Computed properties of MgYRh (Pnma)

The starting structure is a calculated one from the Alexandria database (agm002344834).

r2SCAN: meta-GGA DFT (our DFT code), gave the structure
HSE06: hybrid DFT (our DFT code), at the r2SCAN geometry
PBEsol: plane-wave DFT (our DFT code), relaxed for itself
SevenNet-0: machine-learned potential, relaxed for itself

Computing times, on virtual CPUs of a shared AMD EPYC server
Method | k-points | One run
r2SCAN (our DFT code) | 5×8×4 | 81 s on 1 CPU
r2SCAN (VASP) | 5×8×4 | not given
PBEsol (our DFT code) | 5×8×4 | 49 s on 1 CPU
TM (VASP) | 5×8×4 | not given
r2SCAN+SOC (our DFT code) | 5×8×4 | 47 s on 4 CPUs
HSE06 (our DFT code) | 5×8×4 | 48 s on 8 CPUs
SevenNet-0 | n/a | under 1 s on 1 CPU
One run is the wall time to compute the 12-atom cell from scratch, at fixed geometry with those k-points, plus any analysis of its bands, orbitals and charges, which differs between methods.

HSE06 tends to make a metal's bands too wide and its moments too large, so a GGA is often nearer to measurement. The density of states is a broadened average over interpolated bands, and can be 20% or more from the value at the Fermi level itself. The k-mesh alone can make changes of about 3% in the density of states, so its trend here is hardly resolved.

{"space_group": "Pnma (No. 62)", "abc_angstrom": [7.057, 4.093, 8.537], "angles": [90, 90, 90], "sites": [["Mg", "4c", 0.1363, 0.25, 0.4423], ["Y", "4c", 0.0357, 0.25, 0.8239], ["Rh", "4c", 0.2521, 0.25, 0.1306]]}

Property | r2SCAN | HSE06 | PBEsol | SevenNet-0
Formation energy (eV/atom) | −0.676 | n/a | −0.611 | −0.672
Volume per atom (Å³) | 20.55 | n/a | 20.04 | 20.97
Bulk modulus (GPa) | n/a | n/a | 88 | 78
Density of states within 0.4 eV of E_F (states/eV per atom) | 0.50 | 0.45 | 0.52 | n/a
Shear modulus (GPa) | n/a | n/a | 33 | 14
Debye temperature from elasticity (K) | n/a | n/a | 288 | 190
Highest phonon at Γ (cm⁻¹) | n/a | n/a | 287 | 251

It has no band gap in r2SCAN. It has none in HSE06 either.

At 0 K, PBEsol finds no imaginary vibration at the zone centre.